Relaxed structures: CaYO4

In CaYO4, a fraction x of the Ca atoms was replaced by Mg. Every composition used one cell of 12 atoms with 2 of these sites, and the atoms and the lattice relaxed.

CaYO4 (Cm), relaxed in r2SCAN (VASP):
{"group": "Cm", "cell": {"a": 6.658, "b": 3.795, "c": 6.438, "beta": 96.94}, "sites": [["Ca", "2a", 0.4934, 0.5, 0.9893], ["O", "2a", 0.0362, 0, 0.3753], ["O", "2a", 0.1021, 0.5, 0.7612], ["O", "2a", 0.2658, 0.5, 0.6485], ["O", "2a", 0.3352, 0, 0.0821], ["Y", "2a", 0.3712, 0, 0.423]]}

CaYO4 (Cm), relaxed in PBEsol (VASP):
{"group": "Cm", "cell": {"a": 6.653, "b": 3.745, "c": 6.429, "beta": 96.34}, "sites": [["Ca", "2a", 0.4963, 0.5, 0.9939], ["O", "2a", 0.0366, 0, 0.3756], ["O", "2a", 0.098, 0.5, 0.7533], ["O", "2a", 0.2694, 0.5, 0.6536], ["O", "2a", 0.3345, 0, 0.0821], ["Y", "2a", 0.3692, 0, 0.4207]]}

CaMgY2O8 (Cm), relaxed in PBEsol (VASP):
{"group": "Cm", "cell": {"a": 13.6, "b": 3.644, "c": 6.57, "beta": 111.79}, "sites": [["Ca", "2a", 0.4915, 0, 0.5005], ["Mg", "2a", 0.0116, 0, 0.0153], ["O", "2a", 0.0351, 0, 0.7279], ["O", "2a", 0.036, 0.5, 0.1845], ["O", "2a", 0.1783, 0.5, 0.6438], ["O", "2a", 0.1875, 0, 0.1491], ["O", "2a", 0.3245, 0, 0.5645], ["O", "2a", 0.3472, 0.5, 0.0484], ["O", "2a", 0.3718, 0.5, 0.2702], ["O", "2a", 0.3775, 0, 0.7863], ["Y", "2a", 0.2085, 0.5, 0.3408], ["Y", "2a", 0.2098, 0, 0.8402]]}

MgYO4 (Cm), relaxed in r2SCAN (VASP):
{"group": "Cm", "cell": {"a": 6.582, "b": 3.586, "c": 6.018, "beta": 95.34}, "sites": [["Mg", "2a", 0.4975, 0.5, 0.9973], ["O", "2a", 0.0382, 0, 0.3526], ["O", "2a", 0.0931, 0.5, 0.7695], ["O", "2a", 0.28, 0.5, 0.6821], ["O", "2a", 0.3284, 0, 0.0536], ["Y", "2a", 0.3668, 0, 0.4242]]}

MgYO4 (Cm), relaxed in PBEsol (VASP):
{"group": "Cm", "cell": {"a": 6.546, "b": 3.574, "c": 6.026, "beta": 95.34}, "sites": [["Mg", "2a", 0.4987, 0.5, 0.9996], ["O", "2a", 0.0375, 0, 0.3553], ["O", "2a", 0.0929, 0.5, 0.7673], ["O", "2a", 0.2794, 0.5, 0.6796], ["O", "2a", 0.3291, 0, 0.0548], ["Y", "2a", 0.3663, 0, 0.4228]]}
